Nb3VNi8 (Immm)

This crystal was derived from NbNi2 (I4/mmm) by replacing 25% of the Nb by V in an ordered pattern.

How was it computed?
We optimised the atoms and lattice with plane-wave r2SCAN, keeping the symmetry. For comparison we relaxed it with PBEsol and the machine-learned potential PET-OMat-S.

Computing times, on virtual CPUs of a shared AMD EPYC server
Method | k-points | One run
r2SCAN | 7×7×7 | 1.9 min on 1 CPU
PBEsol | 7×7×7 | 97 s on 1 CPU
PET-OMat-S | n/a | under 1 s on 1 CPU
One run is the wall time to compute the 12-atom cell from scratch, at fixed geometry with those k-points, plus any analysis of its bands, orbitals and charges, which differs between methods.

The properties listed below are for a state with no moment on Ni. The density of states is a broadened average over interpolated bands, and can be 20% or more from the value at the Fermi level itself.

Where are the atoms?
The crystal is orthorhombic (Immm). Its primitive cell in extended XYZ format, in Å:
12
Lattice="-3.1164 3.1164 0 1.5626 4.679 -3.8798 -4.679 -1.5626 -3.8798" pbc="T T T"
Ni -1.558 1.558 -1.29
Ni -3.116 3.116 -5.198
Ni -6.289 3.06 -5.16
Ni -3.06 6.289 -5.16
Ni -3.116 3.116 -2.561
Ni -4.675 4.675 -6.469
Ni 0.056 3.173 -2.6
Ni -3.173 -0.056 -2.6
V 0 0 0
Nb -1.558 1.558 -3.88
Nb -4.695 1.537 -3.88
Nb -1.537 4.695 -3.88

What is known of its stability?
At 0 K, r2SCAN finds it unstable, with imaginary vibration at the zone centre (down to 53i cm⁻¹).

What does the calculation predict?
Property | Method and value
Formation energy (eV/atom) | r2SCAN gives −0.211, PBEsol gives −0.245, PET-OMat-S gives −0.217
Volume per atom (Å³) | r2SCAN gives 12.58, PBEsol gives 12.42, PET-OMat-S gives 12.90
Bulk modulus (GPa) | PBEsol gives 224, PET-OMat-S gives 194
Density of states within 0.4 eV of E_F (states/eV per atom) | r2SCAN gives 0.58, PBEsol gives 0.67

It has no band gap in r2SCAN, and the states at the Fermi level are mainly Ni d and Nb d.